Relaxed structures: Sr2HfNbO6

A uniaxial stress strained Sr2HfNbO6 along [110]. Positive strain is tensile. Indices refer to the conventional cell of the ordered crystal (P4/mmm). On the cubic axes of the simpler crystal in which Nb and Hf aren't told apart, [110] is of the type <100>. The atoms and the rest of the lattice relaxed, so that the only stress is the imposed one.

Sr2HfNbO6 (P4/mmm), +0.75% uniaxial strain along [110], relaxed in LDA (VASP):
{"group": "Cmmm", "cell": {"a": 8.041, "b": 8.115, "c": 4.02}, "sites": [["Hf", "2c", 0, 0.5, 0.5], ["Nb", "2d", 0, 0, 0.5], ["O", "2a", 0, 0, 0], ["O", "2b", 0, 0.5, 0], ["O", "4h", 0.247, 0, 0.5], ["O", "4j", 0, 0.2473, 0.5], ["Sr", "4e", 0.25, 0.25, 0]]}

Sr2HfNbO6 (P4/mmm), +1.5% uniaxial strain along [110], relaxed in LDA (VASP):
{"group": "Cmmm", "cell": {"a": 8.029, "b": 8.175, "c": 4.015}, "sites": [["Hf", "2c", 0, 0.5, 0.5], ["Nb", "2d", 0, 0, 0.5], ["O", "2a", 0, 0, 0], ["O", "2b", 0, 0.5, 0], ["O", "4h", 0.2468, 0, 0.5], ["O", "4j", 0, 0.2475, 0.5], ["Sr", "4e", 0.25, 0.25, 0]]}

Sr2HfNbO6 (P4/mmm), +2.25% uniaxial strain along [110], relaxed in LDA (VASP):
{"group": "Cmmm", "cell": {"a": 8.017, "b": 8.235, "c": 4.01}, "sites": [["Hf", "2c", 0, 0.5, 0.5], ["Nb", "2d", 0, 0, 0.5], ["O", "2a", 0, 0, 0], ["O", "2b", 0, 0.5, 0], ["O", "4h", 0.2467, 0, 0.5], ["O", "4j", 0, 0.2477, 0.5], ["Sr", "4e", 0.25, 0.25, 0]]}

Sr2HfNbO6 (P4/mmm), +2.25% uniaxial strain along [110], other dimensions held, relaxed in LDA (VASP):
{"group": "Cmmm", "cell": {"a": 8.054, "b": 8.235, "c": 4.025}, "sites": [["Hf", "2c", 0, 0.5, 0.5], ["Nb", "2d", 0, 0, 0.5], ["O", "2a", 0, 0, 0], ["O", "2b", 0, 0.5, 0], ["O", "4h", 0.2467, 0, 0.5], ["O", "4j", 0, 0.2476, 0.5], ["Sr", "4e", 0.25, 0.25, 0]]}
